Relaxed structures: CuAl4

In CuAl4, every Cu atom was replaced by Co, Ni or Ag. Each began in the structure of CuAl4, and the atoms and the lattice relaxed within its symmetry.

CuAl4 (I4/mmm), relaxed in PBEsol (VASP):
{"group": "I4/mmm", "cell": {"a": 2.822, "c": 18.776}, "sites": [["Al", "4e", 0, 0, 0.0881], ["Al", "4e", 0, 0, 0.3031], ["Cu", "2b", 0, 0, 0.5]]}

CuAl4 (I4/mmm), relaxed in PBE+D4 (CP2K):
{"group": "I4/mmm", "cell": {"a": 2.799, "c": 18.749}, "sites": [["Al", "4e", 0, 0, 0.09], ["Al", "4e", 0, 0, 0.3026], ["Cu", "2b", 0, 0, 0.5]]}

CoAl4 (I4/mmm), relaxed in PBEsol (VASP):
{"group": "I4/mmm", "cell": {"a": 2.754, "c": 18.864}, "sites": [["Al", "4e", 0, 0, 0.0784], ["Al", "4e", 0, 0, 0.308], ["Co", "2b", 0, 0, 0.5]]}

NiAl4 (I4/mmm), relaxed in PBEsol (VASP):
{"group": "I4/mmm", "cell": {"a": 2.78, "c": 18.688}, "sites": [["Al", "4e", 0, 0, 0.0814], ["Al", "4e", 0, 0, 0.3066], ["Ni", "2b", 0, 0, 0.5]]}

AgAl4 (I4/mmm), relaxed in PBEsol (VASP):
{"group": "I4/mmm", "cell": {"a": 2.871, "c": 19.673}, "sites": [["Ag", "2b", 0, 0, 0.5], ["Al", "4e", 0, 0, 0.0988], ["Al", "4e", 0, 0, 0.2998]]}

AgAl4 (I4/mmm), relaxed in PBE+D4 (CP2K):
{"group": "I4/mmm", "cell": {"a": 2.852, "c": 19.687}, "sites": [["Ag", "2b", 0, 0, 0.5], ["Al", "4e", 0, 0, 0.1011], ["Al", "4e", 0, 0, 0.2992]]}

AgAl4 (I4/mmm), held on the lattice of CuAl4, relaxed in PBEsol (VASP):
{"group": "I4/mmm", "cell": {"a": 2.822, "c": 18.777}, "sites": [["Ag", "2b", 0, 0, 0.5], ["Al", "4e", 0, 0, 0.0991], ["Al", "4e", 0, 0, 0.3]]}
